Computed properties of GeSc2S4 (Cccm)

This crystal was built from GeBi2Te4 (I-4m2; itself made from GeSb2Te4 by substitution) by replacing Te by S, then replacing Bi by Sc, then rearranging the Ge and Sc atoms into a pattern of space group Cccm.

Method
VASP relaxed the cell in r2SCAN, with PBE PAW potentials (S, Sc_sv, Ge_d), a 500 eV cutoff, Gaussian smearing of 0.1 eV. That geometry also served for the hybrid HSEsol (VASP). A copy was also relaxed with PBEsol (VASP).

Computing times, on virtual CPUs of a shared Intel Xeon server
Method | k-points | One run
r2SCAN (VASP) | 5×5×4 | 2.8 min on 6 CPUs
PBEsol (VASP) | 5×5×4 | 4.4 min on 2 CPUs
MS2 (VASP) | 5×5×4 | 8.5 min on 4 CPUs
HSEsol (VASP) | 3×3×3 | 8.4 min on 16 CPUs
One run is the wall time to compute the 14-atom cell from scratch, at fixed geometry with those k-points, plus any analysis of its bands, orbitals and charges, which differs between methods.

The formation energy's elemental references include the S8 molecule.

Structure
The crystal is orthorhombic (Cccm). Its primitive cell in POSCAR format:
GeSc2S4
1.0
-2.6473 2.6473 5.2456
2.6473 -2.6473 5.2456
5.2262 5.2262 0
Ge Sc S
2 4 8
Direct
0 0 0
0 0 0.5
0.5 0.5 0.5
0.5 0.5 0
0 0.5 0.25
0.5 0 0.75
0.2487 0.7357 0.25
0.7357 0.2487 0.75
0.2553 0.2553 0
0.7447 0.7447 0.5
0.7513 0.2643 0.25
0.2643 0.7513 0.75
0.7447 0.7447 0
0.2553 0.2553 0.5

Stability
At 0 K, the machine-learned potential PET-OMAD-S finds no imaginary vibration in a supercell of 56 atoms. In r2SCAN another ordering, of space group F222, lies 12 meV/atom lower.

Properties
Band gap (eV): r2SCAN gives 1.12, HSEsol gives 1.56, PBEsol gives 0.68
Formation energy (eV/atom): r2SCAN gives −1.522, PBEsol gives −1.393
Volume per atom (Å³): r2SCAN gives 20.74, PBEsol gives 20.03
Harmonic-mean electron mass (m_e): r2SCAN gives 0.508, PBEsol gives 0.439

In r2SCAN the gap is indirect; the valence edge is mainly S p; the conduction edge is mainly Sc d.